Relaxed structures: Sb2Te

In Sb2Te, one Sb atom in 24 (site 1 of 3) was replaced by As or Sn. All runs used one cell of 36 atoms, in which the atoms and the lattice relaxed.

As substituting for Sb (site 1 of 3) in Sb2Te (P-3m1), 1 in 24, relaxed in r2SCAN+D3(BJ):
{"group": "P3m1", "cell": {"a": 8.578, "c": 17.757}, "sites": [["As", "1a", 0, 0, 0.3565], ["Sb", "1a", 0, 0, 0.6503], ["Sb", "1b", "1/3", "2/3", 0.1151], ["Sb", "1b", "1/3", "2/3", 0.4328], ["Sb", "1c", "2/3", "1/3", 0.562], ["Sb", "1c", "2/3", "1/3", 0.8918], ["Sb", "3d", 0.0008, 0.5004, 0.3473], ["Sb", "3d", 0.1664, 0.3328, 0.564], ["Sb", "3d", 0.1667, 0.3334, 0.8899], ["Sb", "3d", 0.3226, 0.1613, 0.4317], ["Sb", "3d", 0.3331, 0.1665, 0.111], ["Sb", "3d", 0.5008, 0.0017, 0.6489], ["Te", "1a", 0, 0, 0.0003], ["Te", "1b", "1/3", "2/3", 0.7944], ["Te", "1c", "2/3", "1/3", 0.2059], ["Te", "3d", 0.0012, 0.5006, 0.0012], ["Te", "3d", 0.1649, 0.3297, 0.2078], ["Te", "3d", 0.3341, 0.1671, 0.7951]]}

As substituting for Sb (site 1 of 3) in Sb2Te (P-3m1), 1 in 24, relaxed in rVV10:
{"group": "P3m1", "cell": {"a": 8.786, "c": 17.971}, "sites": [["As", "1a", 0, 0, 0.3529], ["Sb", "1a", 0, 0, 0.6528], ["Sb", "1b", "1/3", "2/3", 0.1156], ["Sb", "1b", "1/3", "2/3", 0.4317], ["Sb", "1c", "2/3", "1/3", 0.5641], ["Sb", "1c", "2/3", "1/3", 0.8905], ["Sb", "3d", 0.0009, 0.5004, 0.3458], ["Sb", "3d", 0.1663, 0.3326, 0.5662], ["Sb", "3d", 0.1668, 0.3335, 0.8888], ["Sb", "3d", 0.3219, 0.1609, 0.4299], ["Sb", "3d", 0.3328, 0.1664, 0.1119], ["Sb", "3d", 0.5008, 0.0017, 0.6513], ["Te", "1a", 0, 0, 0.0002], ["Te", "1b", "1/3", "2/3", 0.7933], ["Te", "1c", "2/3", "1/3", 0.2067], ["Te", "3d", 0.0013, 0.5006, 0.001], ["Te", "3d", 0.1648, 0.3296, 0.2086], ["Te", "3d", 0.3342, 0.1671, 0.7938]]}

Sn substituting for Sb (site 1 of 3) in Sb2Te (P-3m1), 1 in 24, relaxed in r2SCAN+D3(BJ):
{"group": "P3m1", "cell": {"a": 8.576, "c": 17.894}, "sites": [["Sb", "1a", 0, 0, 0.6518], ["Sb", "1b", "1/3", "2/3", 0.1135], ["Sb", "1b", "1/3", "2/3", 0.4345], ["Sb", "1c", "2/3", "1/3", 0.5624], ["Sb", "1c", "2/3", "1/3", 0.8929], ["Sb", "3d", 0.1666, 0.3331, 0.8894], ["Sb", "3d", 0.1666, 0.3332, 0.5666], ["Sb", "3d", 0.3284, 0.1642, 0.4319], ["Sb", "3d", 0.3334, 0.1667, 0.1102], ["Sb", "3d", 0.5009, 0.0017, 0.3506], ["Sb", "3d", 0.5013, 0.0026, 0.6506], ["Sn", "1a", 0, 0, 0.3416], ["Te", "1a", 0, 0, 0.9998], ["Te", "1b", "1/3", "2/3", 0.7943], ["Te", "1c", "2/3", "1/3", 0.2051], ["Te", "3d", 0.0009, 0.5004, 0.0004], ["Te", "3d", 0.1654, 0.3308, 0.2063], ["Te", "3d", 0.3344, 0.1672, 0.7955]]}

Sn substituting for Sb (site 1 of 3) in Sb2Te (P-3m1), 1 in 24, relaxed in rVV10:
{"group": "P3m1", "cell": {"a": 8.791, "c": 18.091}, "sites": [["Sb", "1a", 0, 0, 0.6537], ["Sb", "1b", "1/3", "2/3", 0.1136], ["Sb", "1b", "1/3", "2/3", 0.4329], ["Sb", "1c", "2/3", "1/3", 0.5642], ["Sb", "1c", "2/3", "1/3", 0.8916], ["Sb", "3d", 0.1666, 0.3332, 0.8884], ["Sb", "3d", 0.1667, 0.3334, 0.5682], ["Sb", "3d", 0.3299, 0.165, 0.4311], ["Sb", "3d", 0.3335, 0.1667, 0.111], ["Sb", "3d", 0.501, 0.0021, 0.3489], ["Sb", "3d", 0.5011, 0.0022, 0.6526], ["Sn", "1a", 0, 0, 0.3413], ["Te", "1a", 0, 0, 0.9997], ["Te", "1b", "1/3", "2/3", 0.7932], ["Te", "1c", "2/3", "1/3", 0.2061], ["Te", "3d", 0.0005, 0.5003, 0.0001], ["Te", "3d", 0.1658, 0.3315, 0.2066], ["Te", "3d", 0.3342, 0.1671, 0.7944]]}
